Relaxed structures: Ba2ScO4

Films of Ba2ScO4 with (100) faces were cut to different thicknesses. Each has the bulk's composition, and bare surfaces. Indices refer to the conventional cell of the ordered crystal (I4/mmm). The in-plane lattice was held at the bulk's, and all atoms relaxed.

The (100) surface of Ba2ScO4 (I4/mmm), 4.1 Å film, relaxed in r2SCAN:
14
Lattice="13.3482 0 0 0 4.1621 0 0 0 15.0658" pbc="T T F"
O 0 0 6.222
Ba 1.997 2.081 6.51
Ba 11.351 2.081 6.51
O 6.674 0 6.715
Sc 6.674 2.081 6.846
O 4.563 2.081 7.008
O 8.785 2.081 7.008
O 2.111 0 8.058
O 11.238 0 8.058
Sc 0 0 8.22
O 0 2.081 8.351
Ba 4.677 0 8.556
Ba 8.671 0 8.556
O 6.674 2.081 8.844

The (100) surface of Ba2ScO4 (I4/mmm), 4.1 Å film, relaxed in PBEsol:
14
Lattice="13.1756 0 0 0 4.1317 0 0 0 15.0658" pbc="T T F"
O 0 0 6.247
Ba 1.963 2.066 6.53
Ba 11.213 2.066 6.53
O 6.588 0 6.714
Sc 6.588 2.066 6.829
O 4.489 2.066 7.012
O 8.686 2.066 7.012
O 2.099 0 8.054
O 11.077 0 8.054
Sc 0 0 8.237
O 0 2.066 8.352
Ba 4.625 0 8.535
Ba 8.551 0 8.535
O 6.588 2.066 8.819

The (100) surface of Ba2ScO4 (I4/mmm), 6.2 Å film, relaxed in r2SCAN:
21
Lattice="13.3482 0 0 0 4.1621 0 0 0 17.1317" pbc="T T F"
O 0 0 6.437
O 6.674 0 6.405
Ba 1.923 2.081 6.646
Sc 6.674 2.081 6.55
Ba 11.426 2.081 6.646
O 4.576 2.081 6.725
O 8.773 2.081 6.725
Sc 0 0 8.566
O 2.134 0 8.566
Ba 4.769 0 8.566
Ba 8.579 0 8.566
O 11.215 0 8.566
O 0 2.081 8.566
O 6.674 2.081 8.566
O 4.576 2.081 10.406
O 8.773 2.081 10.406
Ba 1.923 2.081 10.486
Ba 11.426 2.081 10.486
Sc 6.674 2.081 10.581
O 0 0 10.694
O 6.674 0 10.727

The (100) surface of Ba2ScO4 (I4/mmm), 6.2 Å film, relaxed in PBEsol:
21
Lattice="13.1756 0 0 0 4.1317 0 0 0 17.1317" pbc="T T F"
O 0 0 6.45
O 6.588 0 6.428
Sc 6.588 2.066 6.561
Ba 1.901 2.066 6.668
Ba 11.275 2.066 6.668
O 4.499 2.066 6.76
O 8.676 2.066 6.76
Sc 0 0 8.566
O 2.117 0 8.566
Ba 4.719 0 8.566
Ba 8.457 0 8.566
O 11.059 0 8.566
O 0 2.066 8.566
O 6.588 2.066 8.566
O 4.499 2.066 10.371
O 8.676 2.066 10.371
Ba 1.901 2.066 10.463
Ba 11.275 2.066 10.463
Sc 6.588 2.066 10.571
O 0 0 10.682
O 6.588 0 10.704

The (100) surface of Ba2ScO4 (I4/mmm), 8.3 Å film, relaxed in r2SCAN:
28
Lattice="13.3482 0 0 0 4.1621 0 0 0 19.1975" pbc="T T F"
O 0 0 6.313
O 6.674 0 6.527
Ba 1.965 2.081 6.583
Ba 11.384 2.081 6.583
Sc 6.674 2.081 6.659
O 4.582 2.081 6.83
O 8.766 2.081 6.83
O 2.138 0 8.328
O 11.211 0 8.328
Sc 0 0 8.417
O 0 2.081 8.429
Ba 4.77 0 8.607
Ba 8.578 0 8.607
O 6.674 2.081 8.663
O 0 0 10.534
Ba 1.904 2.081 10.59
Ba 11.445 2.081 10.59
O 6.674 0 10.768
Sc 6.674 2.081 10.781
O 4.537 2.081 10.87
O 8.812 2.081 10.87
O 2.092 0 12.367
O 11.256 0 12.367
Sc 0 0 12.538
Ba 4.71 0 12.615
Ba 8.639 0 12.615
O 0 2.081 12.67
O 6.674 2.081 12.885

The (100) surface of Ba2ScO4 (I4/mmm), 8.3 Å film, relaxed in PBEsol:
28
Lattice="13.1756 0 0 0 4.1317 0 0 0 19.1975" pbc="T T F"
O 0 0 6.335
O 6.588 0 6.558
Ba 1.939 2.066 6.611
Ba 11.236 2.066 6.611
Sc 6.588 2.066 6.67
O 4.506 2.066 6.865
O 8.669 2.066 6.865
O 2.121 0 8.324
O 11.054 0 8.324
Sc 0 0 8.428
O 0 2.066 8.441
Ba 4.712 0 8.602
Ba 8.463 0 8.602
O 6.588 2.066 8.666
O 0 0 10.532
Ba 1.876 2.066 10.595
Ba 11.3 2.066 10.595
O 6.588 0 10.756
Sc 6.588 2.066 10.77
O 4.466 2.066 10.874
O 8.709 2.066 10.874
O 2.082 0 12.332
O 11.094 0 12.332
Sc 0 0 12.527
Ba 4.649 0 12.586
Ba 8.527 0 12.586
O 0 2.066 12.64
O 6.588 2.066 12.863

The (100) surface of Ba2ScO4 (I4/mmm), 10.3 Å film, relaxed in r2SCAN:
35
Lattice="13.3482 0 0 0 4.1621 0 0 0 21.2634" pbc="T T F"
O 0 0 6.401
O 6.674 0 6.4
Sc 6.674 2.081 6.547
Ba 1.942 2.081 6.647
Ba 11.406 2.081 6.647
O 4.579 2.081 6.745
O 8.769 2.081 6.745
O 2.133 0 8.432
O 11.215 0 8.432
Sc 0 0 8.52
O 0 2.081 8.532
O 6.674 2.081 8.54
Ba 4.769 0 8.56
Ba 8.579 0 8.56
O 0 0 10.632
O 6.674 0 10.632
Ba 1.887 2.081 10.632
O 4.544 2.081 10.632
Sc 6.674 2.081 10.632
O 8.804 2.081 10.632
Ba 11.461 2.081 10.632
Sc 0 0 12.743
Ba 4.769 0 12.704
Ba 8.579 0 12.704
O 0 2.081 12.731
O 6.674 2.081 12.723
O 2.133 0 12.831
O 11.215 0 12.831
O 4.579 2.081 14.519
O 8.769 2.081 14.519
Ba 1.942 2.081 14.617
Ba 11.406 2.081 14.617
Sc 6.674 2.081 14.716
O 0 0 14.862
O 6.674 0 14.863

The (100) surface of Ba2ScO4 (I4/mmm), 10.3 Å film, relaxed in PBEsol:
35
Lattice="13.1756 0 0 0 4.1317 0 0 0 21.2634" pbc="T T F"
O 0 0 6.428
O 6.588 0 6.44
Sc 6.588 2.066 6.57
Ba 1.919 2.066 6.683
Ba 11.256 2.066 6.683
O 4.503 2.066 6.793
O 8.673 2.066 6.793
O 2.117 0 8.441
O 11.058 0 8.441
Sc 0 0 8.533
Ba 4.714 0 8.57
Ba 8.462 0 8.57
O 0 2.066 8.551
O 6.588 2.066 8.553
O 0 0 10.632
O 6.588 0 10.632
Ba 1.863 2.066 10.632
O 4.472 2.066 10.632
Sc 6.588 2.066 10.632
O 8.703 2.066 10.632
Ba 11.313 2.066 10.632
Sc 0 0 12.73
Ba 4.714 0 12.693
Ba 8.462 0 12.693
O 0 2.066 12.712
O 6.588 2.066 12.71
O 2.117 0 12.823
O 11.058 0 12.823
O 4.503 2.066 14.47
O 8.673 2.066 14.47
Ba 1.919 2.066 14.581
Ba 11.256 2.066 14.581
Sc 6.588 2.066 14.694
O 0 0 14.835
O 6.588 0 14.823
